Relaxed structures: NiPS3

In NiPS3, every S atom was replaced by O, Se or Te. Each began in the structure of NiPS3, and the atoms and the lattice relaxed within its symmetry.

NiPSe3 (C2/m), spin-polarized, relaxed in rev-vdW-DF2 (VASP):
{"group": "C2/m", "cell": {"a": 6.137, "b": 10.645, "c": 6.756, "beta": 106.97}, "sites": [["Ni", "4g", 0, 0.3331, 0], ["P", "4i", 0.0558, 0, 0.1719], ["Se", "4i", 0.22, 0.5, 0.2413], ["Se", "8j", 0.243, 0.3213, 0.7589]]}

NiPSe3 (C2/m), held on the lattice of NiPS3, spin-polarized, relaxed in rev-vdW-DF2 (VASP):
{"group": "C2/m", "cell": {"a": 5.786, "b": 10.024, "c": 6.534, "beta": 106.98}, "sites": [["Ni", "4g", 0, 0.3346, 0], ["P", "4i", 0.059, 0, 0.1771], ["Se", "4i", 0.2172, 0.5, 0.2622], ["Se", "8j", 0.2298, 0.3152, 0.7428]]}
